Relaxed structures: BaSrTi2O6

In BaSrTi2O6, every Ba atom was replaced by Ca or Pb. Each began in the structure of BaSrTi2O6, and the atoms and the lattice relaxed within its symmetry.

PbSrTi2O6 (P4/mmm), held on the lattice of BaSrTi2O6, relaxed in PBE (VASP):
{"group": "P4/mmm", "cell": {"a": 3.988, "c": 7.972}, "sites": [["O", "1c", 0.5, 0.5, 0], ["O", "1d", 0.5, 0.5, 0.5], ["O", "4i", 0, 0.5, 0.255], ["Pb", "1a", 0, 0, 0], ["Sr", "1b", 0, 0, 0.5], ["Ti", "2h", 0.5, 0.5, 0.2518]]}
